Relaxed structures: Ti5In

In Ti5In, a fraction x of the In atoms was replaced by Cd. Every composition used one cell of 12 atoms with 2 of these sites, and the atoms and the lattice relaxed.

Ti5In (P2/m), relaxed in r2SCAN (our DFT code):
{"group": "P2/m", "cell": {"a": 4.149, "b": 4.106, "c": 6.61, "beta": 108.27}, "sites": [["In", "1e", 0.5, 0.5, 0], ["Ti", "1a", 0, 0, 0], ["Ti", "2m", 0.3282, 0, 0.6566], ["Ti", "2n", 0.1712, 0.5, 0.3426]]}

Ti5In (P2/m), relaxed in PBEsol (our DFT code):
{"group": "P2/m", "cell": {"a": 4.088, "b": 4.055, "c": 6.573, "beta": 108.11}, "sites": [["In", "1e", 0.5, 0.5, 0], ["Ti", "1a", 0, 0, 0], ["Ti", "2m", 0.3286, 0, 0.6573], ["Ti", "2n", 0.1712, 0.5, 0.3428]]}

Ti5In (P2/m), relaxed in OFR2 (VASP):
{"group": "P2/m", "cell": {"a": 4.118, "b": 4.085, "c": 6.569, "beta": 108.24}, "sites": [["In", "1e", 0.5, 0.5, 0], ["Ti", "1a", 0, 0, 0], ["Ti", "2m", 0.3287, 0, 0.6573], ["Ti", "2n", 0.1707, 0.5, 0.3421]]}

Ti5In (P2/m), relaxed in HSE06 (our DFT code):
{"group": "P2/m", "cell": {"a": 4.161, "b": 4.099, "c": 6.581, "beta": 108.42}, "sites": [["In", "1e", 0.5, 0.5, 0], ["Ti", "1a", 0, 0, 0], ["Ti", "2m", 0.3268, 0, 0.6538], ["Ti", "2n", 0.1729, 0.5, 0.3461]]}

Ti10CdIn (C2/m), relaxed in PBEsol (our DFT code):
{"group": "C2/m", "cell": {"a": 8.241, "b": 8.159, "c": 6.468, "beta": 108.58}, "sites": [["Cd", "2a", 0, 0, 0], ["In", "2b", 0, 0.5, 0], ["Ti", "4e", 0.25, 0.25, 0], ["Ti", "4i", 0.1646, 0, 0.6592], ["Ti", "4i", 0.1651, 0.5, 0.659], ["Ti", "8j", 0.0859, 0.2499, 0.3438]]}

Ti10CdIn (C2/m), relaxed in OFR2 (VASP):
{"group": "C2/m", "cell": {"a": 8.286, "b": 8.217, "c": 6.475, "beta": 108.65}, "sites": [["Cd", "2a", 0, 0, 0], ["In", "2b", 0, 0.5, 0], ["Ti", "4e", 0.25, 0.25, 0], ["Ti", "4i", 0.1646, 0, 0.6595], ["Ti", "4i", 0.1654, 0.5, 0.6595], ["Ti", "8j", 0.086, 0.2501, 0.344]]}

Ti10CdIn (C2/m), relaxed in HSE06 (our DFT code):
{"group": "C2/m", "cell": {"a": 8.377, "b": 8.359, "c": 6.415, "beta": 108.97}, "sites": [["Cd", "2a", 0, 0, 0], ["In", "2b", 0, 0.5, 0], ["Ti", "4e", 0.25, 0.25, 0], ["Ti", "4i", 0.1613, 0.5, 0.6587], ["Ti", "4i", 0.1676, 0, 0.6572], ["Ti", "8j", 0.0872, 0.2534, 0.3488]]}

Ti5Cd (P2/m), relaxed in r2SCAN (our DFT code):
{"group": "P2/m", "cell": {"a": 4.189, "b": 4.143, "c": 6.455, "beta": 108.92}, "sites": [["Cd", "1e", 0.5, 0.5, 0], ["Ti", "1a", 0, 0, 0], ["Ti", "2m", 0.3272, 0, 0.6545], ["Ti", "2n", 0.1699, 0.5, 0.34]]}

Ti5Cd (P2/m), relaxed in PBEsol (our DFT code):
{"group": "P2/m", "cell": {"a": 4.136, "b": 4.092, "c": 6.4, "beta": 108.83}, "sites": [["Cd", "1e", 0.5, 0.5, 0], ["Ti", "1a", 0, 0, 0], ["Ti", "2m", 0.3276, 0, 0.6554], ["Ti", "2n", 0.1699, 0.5, 0.3399]]}

Ti5Cd (P2/m), relaxed in OFR2 (VASP):
{"group": "P2/m", "cell": {"a": 4.152, "b": 4.116, "c": 6.426, "beta": 108.84}, "sites": [["Cd", "1e", 0.5, 0.5, 0], ["Ti", "1a", 0, 0, 0], ["Ti", "2m", 0.3275, 0, 0.6554], ["Ti", "2n", 0.1699, 0.5, 0.3398]]}

Ti5Cd (P2/m), relaxed in HSE06 (our DFT code):
{"group": "P2/m", "cell": {"a": 4.179, "b": 4.162, "c": 6.426, "beta": 108.96}, "sites": [["Cd", "1e", 0.5, 0.5, 0], ["Ti", "1a", 0, 0, 0], ["Ti", "2m", 0.3263, 0, 0.6528], ["Ti", "2n", 0.1706, 0.5, 0.3414]]}
